Crystal record: TaTiRu6 (Pmm2)

TaTiRu6 was derived from TaNbCo6 (Pmm2) by replacing Nb by Ti, then replacing Co by Ru.

How was it computed?
We optimised the atoms and lattice with plane-wave r2SCAN in our DFT code, keeping the symmetry. We then ran the hybrid HSE06 (our DFT code) on the result. For comparison we relaxed it with PBEsol (our DFT code) and the machine-learned potential SevenNet-0.

Computing times, on virtual CPUs of a shared AMD EPYC server
Method | k-points | One run
r2SCAN (our DFT code) | 9×7×8 | 2.6 min on 1 CPU
r2SCAN (VASP) | 9×7×8 | not given
PBEsol (our DFT code) | 9×7×8 | 92 s on 1 CPU
r2SCAN+rVV10 (our DFT code) | 9×7×8 | 82 s on 1 CPU
HSE06 (our DFT code) | 7×6×7 | 1.9 min on 6 CPUs
SevenNet-0 | n/a | under 1 s on 1 CPU
PBEsol+DMFT (w2dynamics) | 8×8×6 | not given
One run is the wall time to compute the 8-atom cell from scratch, at fixed geometry with those k-points, plus any analysis of its bands, orbitals and charges, which differs between methods. DMFT's k-points and times are for primitive cells, which can have fewer atoms, and one run covers its bands and all the iterations of its loop.

HSE06 tends to make a metal's bands too wide and its moments too large, so a GGA is often nearer to measurement. The density of states is a broadened average over interpolated bands, and can be 20% or more from the value at the Fermi level itself.

What does the calculation predict?
Formation energy (eV/atom): r2SCAN gives −0.190, PBEsol gives −0.163, SevenNet-0 gives −0.238
Volume per atom (Å³): r2SCAN gives 14.33, PBEsol gives 14.11, SevenNet-0 gives 14.63
Bulk modulus (GPa): SevenNet-0 gives 250
Density of states within 0.4 eV of E_F (states/eV per atom): r2SCAN gives 1.00, HSE06 gives 0.70, PBEsol gives 1.08

It has no band gap in r2SCAN, and the states at the Fermi level are mainly Ru d. It has none in HSE06 either. Dynamical mean-field theory (PBEsol+DMFT in w2dynamics; U = 4.7 eV and J = 0.62 eV on Ru d; U = 3.7 eV and J = 0.57 eV on Ti d) describes the paramagnet at 600 K. Such results depend on U and J. The paramagnet is a Fermi liquid. It has a mass enhancement of 1.2 and no large unscreened d moment.

What is known of its stability?
At 0 K, PBEsol finds no imaginary vibration at the zone centre.

Where are the atoms?
The crystal is orthorhombic (Pmm2). Its primitive cell in fractional coordinates:
a, b, c = 4.339, 5.465, 4.835 Å; α, β, γ = 90°, 90°, 90°
Ru 0 0.5 0.9842
Ru 0.5 0 0.3293
Ru 0 0.264 0.4957
Ru 0 0.736 0.4957
Ru 0.5 0.247 0.8057
Ru 0.5 0.753 0.8057
Ti 0.5 0.5 0.2775
Ta 0 0 0.0107